Monoclinic Cs2N2O3S3 from first principles

The starting structure is that of CsNO3 (Pmmn), with half of the O replaced by S in one ordered arrangement.

Method
Structure relaxed by PBEsol in the program VASP. Also run on that structure: the hybrid HSE06@PBE (GPAW) and SCAN (VASP).

Computing times, on virtual CPUs of a shared server
Method | k-points | One run
PBEsol (VASP) | 5×4×4 | not given
SCAN (VASP) | 5×4×4 | not given
HSE06@PBE (GPAW) | 3×3×2 | 1.7 min on 4 CPUs
One run is the wall time to compute the 10-atom cell from scratch, at fixed geometry with those k-points, plus any analysis of its bands, orbitals and charges, which differs between methods.

The HSE06@PBE k-mesh misses a band edge, which was reached by a step of 0.12 eV along the PBEsol bands. The formation energy's elemental references include the S8 molecule. In PBEsol, the conduction edge lies off the points of symmetry and was only roughly located, which at times puts the electron mass 10% or more off.

Structure
{"space_group": "Pm (No. 6)", "abc_angstrom": [5.555, 6.194, 6.931], "angles": [90, 95.49, 90], "sites": [["N", "1a", 0.9635, 0, 0.9782], ["N", "1b", 0.0129, 0.5, 0.4813], ["O", "1a", 0.0771, 0, 0.8302], ["O", "1a", 0.7359, 0, 0.9638], ["O", "1b", 0.9168, 0.5, 0.31], ["S", "1b", 0.8396, 0.5, 0.6693], ["S", "1b", 0.3202, 0.5, 0.531], ["S", "1a", 0.1202, 0, 0.2025], ["Cs", "1b", 0.3707, 0.5, 0.0332], ["Cs", "1a", 0.6431, 0, 0.5005]]}

Properties
Band gap (eV): PBEsol gives 1.06, HSE06@PBE gives 2.18, SCAN gives 1.29
Formation energy (eV/atom): PBEsol gives −0.567
Volume per atom (Å³): PBEsol gives 23.74
Harmonic-mean electron mass (m_e): PBEsol gives 1.319

In PBEsol the gap is indirect; the valence edge is mainly S p; the conduction edge is mainly N p, O p and S p. In Quantum ESPRESSO, PBEsol gives a harmonic-mean electron mass of 1.447 m_e. Local-orbital revPBE in the program SIESTA disagrees on the volume per atom, giving 26.98 Å³. The machine-learned potential MACE-MPA-0 has no result, as it relaxes the parent to another structure.